Relaxed structures: Y6Sc6In3SiN14

A second Si atom was put on N sites at different distances from the first, in Si-doped Y2Sc2InN5. All runs used one cell of 30 atoms, in which the atoms and the lattice relaxed.

Y6Sc6In3SiN14 (Cm), spin-polarized, relaxed in PBEsol:
{"group": "Cm", "cell": {"a": 5.825, "b": 10.089, "c": 13.638, "beta": 98.19}, "sites": [["In", "2a", 0.1028, 0.5, 0.8067], ["In", "4b", 0.1033, 0.167, 0.811], ["N", "2a", 0.0934, 0, 0.2969], ["N", "2a", 0.1949, 0.5, 0.0888], ["N", "2a", 0.3023, 0, 0.9069], ["N", "2a", 0.3999, 0.5, 0.709], ["N", "4b", 0.1018, 0.3305, 0.2969], ["N", "4b", 0.197, 0.1659, 0.0889], ["N", "4b", 0.3021, 0.3334, 0.9065], ["N", "4b", 0.4045, 0.165, 0.7091], ["N", "4b", 0.498, 0.3333, 0.4943], ["Sc", "2a", 0.0003, 0, 0.9972], ["Sc", "2a", 0.3435, 0.5, 0.3943], ["Sc", "4b", 0.2755, 0.1894, 0.3943], ["Sc", "4b", 0.4984, 0.1651, 0.9972], ["Si", "2a", 0.4947, 0, 0.4842], ["Y", "2a", 0.1864, 0, 0.611], ["Y", "2a", 0.4001, 0, 0.2007], ["Y", "4b", 0.2124, 0.3246, 0.6109], ["Y", "4b", 0.3978, 0.3332, 0.193]]}

Y6Sc6In3Si2N13 (Cm), close pair, relaxed in PBEsol:
{"group": "Cm", "cell": {"a": 5.954, "b": 10.149, "c": 13.983, "beta": 101.31}, "sites": [["In", "2a", 0.2162, 0, 0.8074], ["In", "4b", 0.214, 0.335, 0.8093], ["N", "2a", 0.0945, 0.5, 0.9042], ["N", "2a", 0.3318, 0.5, 0.7099], ["N", "2a", 0.3454, 0, 0.0829], ["N", "4b", 0.061, 0.3312, 0.5097], ["N", "4b", 0.0958, 0.1669, 0.9048], ["N", "4b", 0.1022, 0.3407, 0.2872], ["N", "4b", 0.3323, 0.1654, 0.7115], ["N", "4b", 0.3499, 0.334, 0.0833], ["Sc", "2a", 0.0797, 0.5, 0.3872], ["Sc", "2a", 0.4755, 0.5, 0.995], ["Sc", "4b", 0.2414, 0.2277, 0.4142], ["Sc", "4b", 0.4668, 0.1677, 0.9899], ["Si", "2a", 0.0252, 0, 0.4698], ["Si", "2a", 0.1296, 0, 0.3241], ["Y", "2a", 0.2154, 0.5, 0.1811], ["Y", "2a", 0.4654, 0, 0.6085], ["Y", "4b", 0.241, 0.1756, 0.1865], ["Y", "4b", 0.4562, 0.329, 0.6185]]}

Y6Sc6In3Si2N13 (P1), far pair, spin-polarized, relaxed in PBEsol:
30
Lattice="5.1634 -2.9994 -0.0027 5.1442 2.9661 0.0072 -1.7151 1.0224 13.5674" pbc="T T T"
Sc 7.186 0.146 0.02
Sc 3.179 0.149 0.11
Sc 5.172 2.647 0.105
N 3.466 -1.974 1.349
N 1.709 0.986 1.383
N 5.131 0.987 1.403
In 5.167 -1.002 2.494
In 3.421 1.987 2.67
In 6.853 1.968 2.725
N 3.387 -0.015 4.023
N 6.861 -0.004 3.997
N 5.136 2.953 4.019
Y 5.064 0.932 5.279
Y 8.644 0.939 5.267
Y 1.689 1.07 5.265
N 5.15 -1.001 6.831
N 3.425 1.983 6.835
Si 6.851 1.969 7.08
Sc 6.901 -0.365 8.091
Sc -0.293 0.206 8.089
Sc 3.724 0.165 8.146
N 3.502 -2.008 9.478
N 5.083 0.951 9.538
N 1.733 1.06 9.487
Y 6.832 1.955 10.603
Y 5.284 -1.038 10.84
Y 3.46 2.114 10.844
N 0.002 0.031 12.4
N 6.89 -0.014 12.401
Si 3.415 -0.009 12.464
